Cubic LiHfPdGa from first principles

This crystal was derived from LiTiPdGa (F-43m) by replacing Ti by Hf.

Structure relaxed by r2SCAN in the program VASP. Also run on that structure: the hybrid HSE06 (VASP).

Computing times, on virtual CPUs of a shared Intel Xeon server
Method | k-points | One run
r2SCAN (VASP) | 8×8×8 | not given
TPSS (VASP) | 8×8×8 | not given
r2SCAN0 (VASP) | 5×5×5 | not given
HSE06 (VASP) | 5×5×5 | not given
RPA@r2SCAN (VASP) | n/a | not given
PBEsol+DMFT (w2dynamics) | 16×16×16 | 4.5 min on 8 CPUs
One run is the wall time to compute the 4-atom cell from scratch, at fixed geometry with those k-points, plus any analysis of its bands, orbitals and charges, which differs between methods. The RPA's time for a cell covers about twenty starts of its program, on the primitive cell and several k-meshes, which count as one run. DMFT's k-points and times are for primitive cells, which can have fewer atoms, and one run covers its bands and all the iterations of its loop.

A mobility here is the drift mobility that phonons alone allow, with no impurities, defects or alloy disorder; a Hall mobility can be 0.6 to 2 times that. It is from the Boltzmann equation at the r2SCAN geometry, with bands fitted to a separate HSE06 run and spin–orbit coupling added. The phonons and couplings are PBEsol's, as the program for them takes no meta-GGA. The phonons are adjusted to match the speeds of sound and zone-centre vibrations of r2SCAN (VASP), and PBEsol's permittivity is lowered by a rule tuned to measured ones. In tests with r2SCAN the mobility was 0.7 to 1.2 times the highest measured one for the purest crystals (Si, Ge, GaAs and InP). Across 33 crystals this ratio was typically 1.3, as it was with PBEsol, and between 0.8 and 5 in four cases out of five. A change of under about 10% can be numerical.

Property | r2SCAN | HSE06
Band gap (eV) | 0.97 | 1.12
Formation energy (eV/atom) | −0.644 | n/a
Volume per atom (Å³) | 15.27 | n/a
Electron mobility at 300 K (mean over directions), in cm²/(V s) | 56.4 | n/a

In r2SCAN the gap is indirect; the valence edge is mainly Hf d and Pd p; the conduction edge is mainly Pd d and Hf d. r2SCAN0 typically makes a semiconductor's gap 0.7 eV too wide. The hybrid r2SCAN0 in the program VASP disagrees on the band gap, giving 1.88 eV. Dynamical mean-field theory (PBEsol+DMFT in w2dynamics; U = 5.1 eV and J = 0.7 eV on Pd d) describes the paramagnet at 600 K. Such results depend on U and J, and a gap is typically 0.6 eV off. The paramagnet is an insulator, whose states are 9% Pd d just below the gap and 17% just above. It has a gap of about 0.7 eV and no large unscreened d moment.

At 0 K, r2SCAN finds no imaginary vibration at the zone centre. The RPA's numerical error is about 5 meV per atom in a crystal with a clear gap and 15 in one without, or at times three times that, so it doesn't resolve smaller differences. In RPA@r2SCAN (VASP), at the r2SCAN geometry, this crystal's formation energy from the elements is −0.618 eV/atom.

The crystal is cubic (F-43m). Its primitive cell in JSON:
{"lattice_angstrom": [[0.0, 3.1261, 3.1261], [3.1261, 0.0, 3.1261], [3.1261, 3.1261, 0.0]], "species": ["Li", "Hf", "Ga", "Pd"], "fractional": [[0.0, 0.0, 0.0], [0.75, 0.75, 0.75], [0.25, 0.25, 0.25], [0.5, 0.5, 0.5]]}